Computed properties of Yb2NiPdSb2 (P-4m2)

Yb2NiPdSb2 was modelled from YbPtSb (F-43m) by making a 1 + 1 superlattice of Pt and Pd (110) planes, then replacing Pt by Ni.

PBEsol: plane-wave DFT (our DFT code), gave the structure
HSE06: hybrid DFT (VASP), at the PBEsol geometry
SevenNet-l3i5: machine-learned potential, relaxed for itself

Computing times, on virtual CPUs of a shared AMD EPYC server
Method | k-points | One run
PBEsol (our DFT code) | 9×9×6 | 3.4 min on 2 CPUs
mBEEF (VASP) | 9×9×6 | not given
HSEsol (our DFT code) | 7×7×5 | 3.4 min on 16 CPUs
HSE06 (VASP) | 8×8×6 | not given
SevenNet-l3i5 | n/a | under 1 s on 1 CPU
One run is the wall time to compute the 6-atom cell from scratch, at fixed geometry with those k-points, plus any analysis of its bands, orbitals and charges, which differs between methods. HSE06 (VASP) takes its exact exchange from every second k-point along each axis.

HSE06: The 4f electrons are frozen in the core as in Yb2+, so there are no 4f levels or moments. HSE06 tends to make a metal's bands too wide and its moments too large, so a GGA is often nearer to measurement. The density of states is a broadened average over interpolated bands, and can be 20% or more from the value at the Fermi level itself. The spins were started parallel, and another order may lie lower. A review of the runs doubts the density of states from PBEsol (our DFT code) and r2SCAN (our DFT code), as the average over energy may be far from the value at the Fermi level itself, and can even change the other way. A review of the runs doubts the volume per atom, density of states and spin moment per atom from HSEsol (our DFT code), as the run may have ended in a false, metastable or unconverged electronic or spin state.

{"space_group": "P-4m2 (No. 115)", "abc_angstrom": [4.504, 4.504, 6.44], "angles": [90, 90, 90], "sites": [["Sb", "2g", 0.5, 0, 0.2643], ["Yb", "2g", 0, 0.5, 0.2548], ["Pd", "1a", 0, 0, 0], ["Ni", "1c", 0.5, 0.5, 0.5]]}

Property | PBEsol | HSE06 | SevenNet-l3i5
Formation energy (eV/atom) | −0.794 | n/a | −0.772
Spin moment per atom (μB) | 0.10 | 0.00 | n/a
Volume per atom (Å³) | 21.78 | n/a | 23.08
Bulk modulus (GPa) | 86 | n/a | 68
Density of states at E_F (states/eV per atom) | 4.52 | 0.53 | n/a
Shear modulus (GPa) | 40 | n/a | 21

It has no band gap in PBEsol, and the states at the Fermi level are mainly Yb f. It has none in HSEsol or HSE06 either. r2SCAN in our DFT code has no result, as it didn't converge within the allowed steps. The hybrid HSE06 in our DFT code has no result, as its electronic state failed the program's own checks.

At 0 K, PBEsol finds no imaginary vibration at the zone centre.